ScCuAlSn (Pmmm)

ScCuAlSn was modelled from ScAgAlSn (Pmmm) by replacing Ag by Cu.

r2SCAN: meta-GGA DFT (our DFT code), gave the structure
HSE06: hybrid DFT (our DFT code), relaxed for itself
PBEsol: plane-wave DFT (our DFT code), relaxed for itself
SevenNet-l3i5: machine-learned potential, relaxed for itself

Computing times, on virtual CPUs of a shared AMD EPYC server
Method | k-points | One run
r2SCAN (our DFT code) | 9×8×8 | 44 s on 1 CPU
r2SCAN (VASP) | 9×8×8 | not given
PBEsol (our DFT code) | 9×8×8 | 26 s on 1 CPU
revTPSS (VASP) | 9×8×8 | not given
OFR2 (VASP) | 9×8×8 | not given
HSE06 (our DFT code) | 7×7×7 | 40 s on 2 CPUs
HSE12s (our DFT code) | 7×7×7 | 45 s on 2 CPUs
SevenNet-l3i5 | n/a | under 1 s on 1 CPU
One run is the wall time to compute the 4-atom cell from scratch, at fixed geometry with those k-points, plus any analysis of its bands, orbitals and charges, which differs between methods.

HSE06 tends to make a metal's bands too wide and its moments too large, so a GGA is often nearer to measurement. The density of states is a broadened average over interpolated bands, and can be 20% or more from the value at the Fermi level itself.

Property | Method and value
Formation energy (eV/atom) | r2SCAN gives −0.362, HSE06 gives −0.395, PBEsol gives −0.398, SevenNet-l3i5 gives −0.338
Volume per atom (Å³) | r2SCAN gives 17.76, HSE06 gives 18.01, PBEsol gives 17.40, SevenNet-l3i5 gives 18.29
Bulk modulus (GPa) | r2SCAN gives 92, HSE06 gives 87, PBEsol gives 94, SevenNet-l3i5 gives 83
Density of states at E_F (states/eV per atom) | r2SCAN gives 0.30, HSE06 gives 0.25, PBEsol gives 0.32
Shear modulus (GPa) | r2SCAN gives 59, HSE06 gives 57, PBEsol gives 58, SevenNet-l3i5 gives 33
Debye temperature from elasticity (K) | r2SCAN gives 398, HSE06 gives 391, PBEsol gives 394, SevenNet-l3i5 gives 302
Highest phonon at Γ (cm⁻¹) | HSE06 gives 310, PBEsol gives 317, SevenNet-l3i5 gives 253

It has no band gap in r2SCAN. It has none in HSE06 or HSE12s either.

At 0 K, PBEsol finds no imaginary vibration at the zone centre, though SevenNet-l3i5 finds it unstable, with imaginary vibration at the zone centre (down to 64i cm⁻¹).

The crystal is orthorhombic (Pmmm). Its primitive cell in POSCAR format:
ScCuAlSn
1.0
4.1037 0 0
0 4.1397 0
0 0 4.1827
Al Sc Cu Sn
1 1 1 1
Direct
0.5 0 0.5
0 0 0
0 0.5 0.5
0.5 0.5 0